Relaxed structures: Ga3AlN4

The amount of Sn in Ga3AlN4 was varied, by putting it in place of one Al atom (site 1 of 2) in cells of 48 and 32 atoms. In each cell the atoms and the lattice relaxed.

Ga3AlN4 (P3m1), relaxed in PBEsol (VASP):
{"group": "P3m1", "cell": {"a": 3.164, "c": 20.551}, "sites": [["Al", "1b", "1/3", "2/3", 0.7517], ["Al", "1c", "2/3", "1/3", 0.8722], ["Ga", "1b", "1/3", "2/3", 0.249], ["Ga", "1b", "1/3", "2/3", 0.5018], ["Ga", "1b", "1/3", "2/3", 0.9963], ["Ga", "1c", "2/3", "1/3", 0.1226], ["Ga", "1c", "2/3", "1/3", 0.3754], ["Ga", "1c", "2/3", "1/3", 0.6283], ["N", "1b", "1/3", "2/3", 0.0914], ["N", "1b", "1/3", "2/3", 0.3441], ["N", "1b", "1/3", "2/3", 0.5969], ["N", "1b", "1/3", "2/3", 0.8439], ["N", "1c", "2/3", "1/3", 0.2177], ["N", "1c", "2/3", "1/3", 0.4705], ["N", "1c", "2/3", "1/3", 0.7237], ["N", "1c", "2/3", "1/3", 0.9645]]}

Sn substituting for Al (site 1 of 2) in Ga3AlN4 (P3m1), 16.7% Sn, spin-polarized, relaxed in PBEsol (VASP):
{"group": "P31m", "cell": {"a": 5.521, "c": 20.719}, "sites": [["Al", "2b", "1/3", "2/3", 0.7525], ["Al", "3c", 0, 0.3383, 0.8763], ["Ga", "1a", 0, 0, 0.249], ["Ga", "1a", 0, 0, 0.5004], ["Ga", "1a", 0, 0, 0.9981], ["Ga", "2b", "1/3", "2/3", 0.2491], ["Ga", "2b", "1/3", "2/3", 0.4984], ["Ga", "2b", "1/3", "2/3", 0.9996], ["Ga", "3c", 0, 0.3326, 0.3741], ["Ga", "3c", 0, 0.3328, 0.1241], ["Ga", "3c", 0, 0.3402, 0.6243], ["N", "1a", 0, 0, 0.0925], ["N", "1a", 0, 0, 0.3433], ["N", "1a", 0, 0, 0.597], ["N", "1a", 0, 0, 0.8526], ["N", "2b", "1/3", "2/3", 0.0934], ["N", "2b", "1/3", "2/3", 0.3436], ["N", "2b", "1/3", "2/3", 0.5927], ["N", "2b", "1/3", "2/3", 0.8452], ["N", "3c", 0, 0.332, 0.4687], ["N", "3c", 0, 0.3332, 0.2183], ["N", "3c", 0, 0.3357, 0.9674], ["N", "3c", 0, 0.371, 0.7197], ["Sn", "1a", 0, 0, 0.7492]]}
